Computed properties of PtAuAl2 (Fm-3m)

This crystal was modelled from PtPdAl2 (Fm-3m) by replacing Pd by Au.

Structure relaxed by r2SCAN in the program VASP. Also run on that structure: the hybrid HSE06 (VASP) and RPA@r2SCAN (VASP). Relaxed separately: PBEsol (VASP).

Computing times, on virtual CPUs of a shared Intel Xeon server
Method | k-points | One run
r2SCAN (VASP) | 11×11×11 | not given
r2SCAN (GPAW) | 11×11×11 | 77 s on 2 CPUs
PBEsol (VASP) | 11×11×11 | not given
MS2 (GPAW) | 11×11×11 | 2.5 min on 2 CPUs
TM (VASP) | 11×11×11 | not given
HSE06 (VASP) | 10×10×10 | not given
RPA@r2SCAN (VASP) | n/a | not given
One run is the wall time to compute the 4-atom cell from scratch, at fixed geometry with those k-points, plus any analysis of its bands, orbitals and charges, which differs between methods. HSE06 (VASP) takes its exact exchange from every second k-point along each axis. The RPA's time for a cell covers about twenty starts of its program, on the primitive cell and several k-meshes, which count as one run.

A machine-learned potential finds that this structure, once disturbed, distorts and gains at least 33 meV per atom. The RPA's numerical error is about 5 meV per atom in a crystal with a clear gap and 15 in one without, or at times three times that, so it doesn't resolve smaller differences. The Fermi velocity is from interpolated bands, which at times puts it 10 to 20% too low. HSE06 tends to make a metal's bands too wide and its moments too large, so a GGA is often nearer to measurement. The density of states is a broadened average over interpolated bands, and can be 20% or more from the value at the Fermi level itself.

The crystal is cubic (Fm-3m). Its primitive cell in fractional coordinates:
a, b, c = 4.406, 4.406, 4.406 Å; α, β, γ = 60°, 60°, 60°
Al 0.25 0.25 0.25
Al 0.75 0.75 0.75
Au 0 0 0
Pt 0.5 0.5 0.5

Property | Method and value
Formation energy (eV/atom) | r2SCAN gives −0.629, PBEsol gives −0.624, RPA@r2SCAN gives −0.599
Volume per atom (Å³) | r2SCAN gives 15.12, PBEsol gives 15.03
Bulk modulus (GPa) | PBEsol gives 171
Density of states at E_F (states/eV per atom) | r2SCAN gives 0.24, HSE06 gives 0.18, PBEsol gives 0.26
Shear modulus (GPa) | PBEsol gives 23
Highest phonon at Γ (cm⁻¹) | PBEsol gives 267
Mean Fermi velocity (10⁵ m/s) | r2SCAN gives 12.0, HSE06 gives 14.8, PBEsol gives 11.2

It has no band gap in r2SCAN. It has none in HSE06 either. The force field EAM disagrees on the volume per atom, giving 16.31 Å³.

At 0 K, PBEsol finds no imaginary vibration at the zone centre.